Relaxed structures: Mg3Zn2S5

In Mg3Zn2S5, every Mg atom was replaced by Cu, Cd or Sn. Each began in the structure of Mg3Zn2S5, and the atoms and the lattice relaxed within its symmetry.

Mg3Zn2S5 (I4/mmm), relaxed in PBE+D3(BJ) (VASP):
{"group": "I4/mmm", "cell": {"a": 3.61, "c": 25.537}, "sites": [["Mg", "2a", 0, 0, 0], ["Mg", "4e", 0, 0, 0.1993], ["S", "2b", 0, 0, 0.5], ["S", "4e", 0, 0, 0.0997], ["S", "4e", 0, 0, 0.3011], ["Zn", "4e", 0, 0, 0.4004]]}

Mg3Zn2S5 (I4/mmm), relaxed in LDA (SIESTA):
{"group": "I4/mmm", "cell": {"a": 3.6, "c": 25.464}, "sites": [["Mg", "2a", 0, 0, 0], ["Mg", "4e", 0, 0, 0.1996], ["S", "2b", 0, 0, 0.5], ["S", "4e", 0, 0, 0.0997], ["S", "4e", 0, 0, 0.3017], ["Zn", "4e", 0, 0, 0.4007]]}

Cu3Zn2S5 (I4/mmm), unstable to distortion according to a learned potential, relaxed in LDA (SIESTA):
{"group": "I4/mmm", "cell": {"a": 3.443, "c": 24.286}, "sites": [["Cu", "2a", 0, 0, 0], ["Cu", "4e", 0, 0, 0.1997], ["S", "2b", 0, 0, 0.5], ["S", "4e", 0, 0, 0.1011], ["S", "4e", 0, 0, 0.2979], ["Zn", "4e", 0, 0, 0.3992]]}

Cd3Zn2S5 (I4/mmm), unstable to distortion according to a learned potential, relaxed in PBEsol (our DFT code):
{"group": "I4/mmm", "cell": {"a": 3.732, "c": 26.204}, "sites": [["Cd", "2a", 0, 0, 0], ["Cd", "4e", 0, 0, 0.1995], ["S", "2b", 0, 0, 0.5], ["S", "4e", 0, 0, 0.0993], ["S", "4e", 0, 0, 0.3045], ["Zn", "4e", 0, 0, 0.4015]]}

Cd3Zn2S5 (I4/mmm), unstable to distortion according to a learned potential, relaxed in LDA (SIESTA):
{"group": "I4/mmm", "cell": {"a": 3.698, "c": 26.037}, "sites": [["Cd", "2a", 0, 0, 0], ["Cd", "4e", 0, 0, 0.2005], ["S", "2b", 0, 0, 0.5], ["S", "4e", 0, 0, 0.0995], ["S", "4e", 0, 0, 0.3048], ["Zn", "4e", 0, 0, 0.4018]]}

Sn3Zn2S5 (I4/mmm), unstable to distortion according to a learned potential, relaxed in PBE+D3(BJ) (VASP):
{"group": "I4/mmm", "cell": {"a": 3.938, "c": 27.503}, "sites": [["S", "2b", 0, 0, 0.5], ["S", "4e", 0, 0, 0.0965], ["S", "4e", 0, 0, 0.3227], ["Sn", "2a", 0, 0, 0], ["Sn", "4e", 0, 0, 0.1934], ["Zn", "4e", 0, 0, 0.4073]]}

Sn3Zn2S5 (I4/mmm), unstable to distortion according to a learned potential, relaxed in r2SCAN (our DFT code):
{"group": "I4/mmm", "cell": {"a": 3.975, "c": 28.215}, "sites": [["S", "2b", 0, 0, 0.5], ["S", "4e", 0, 0, 0.0943], ["S", "4e", 0, 0, 0.3281], ["Sn", "2a", 0, 0, 0], ["Sn", "4e", 0, 0, 0.1876], ["Zn", "4e", 0, 0, 0.4097]]}

Sn3Zn2S5 (I4/mmm), unstable to distortion according to a learned potential, relaxed in LDA (SIESTA):
{"group": "I4/mmm", "cell": {"a": 3.888, "c": 27.384}, "sites": [["S", "2b", 0, 0, 0.5], ["S", "4e", 0, 0, 0.0967], ["S", "4e", 0, 0, 0.3225], ["Sn", "2a", 0, 0, 0], ["Sn", "4e", 0, 0, 0.195], ["Zn", "4e", 0, 0, 0.4072]]}

Cd3Zn2S5 (I4/mmm), held on the lattice of Mg3Zn2S5, relaxed in PBEsol (our DFT code):
{"group": "I4/mmm", "cell": {"a": 3.62, "c": 25.586}, "sites": [["Cd", "2a", 0, 0, 0], ["Cd", "4e", 0, 0, 0.2005], ["S", "2b", 0, 0, 0.5], ["S", "4e", 0, 0, 0.0996], ["S", "4e", 0, 0, 0.3048], ["Zn", "4e", 0, 0, 0.4017]]}

Cd3Zn2S5 (I4/mmm), held on the lattice of Mg3Zn2S5, relaxed in LDA (SIESTA):
{"group": "I4/mmm", "cell": {"a": 3.601, "c": 25.462}, "sites": [["Cd", "2a", 0, 0, 0], ["Cd", "4e", 0, 0, 0.2013], ["S", "2b", 0, 0, 0.5], ["S", "4e", 0, 0, 0.0998], ["S", "4e", 0, 0, 0.3051], ["Zn", "4e", 0, 0, 0.4021]]}
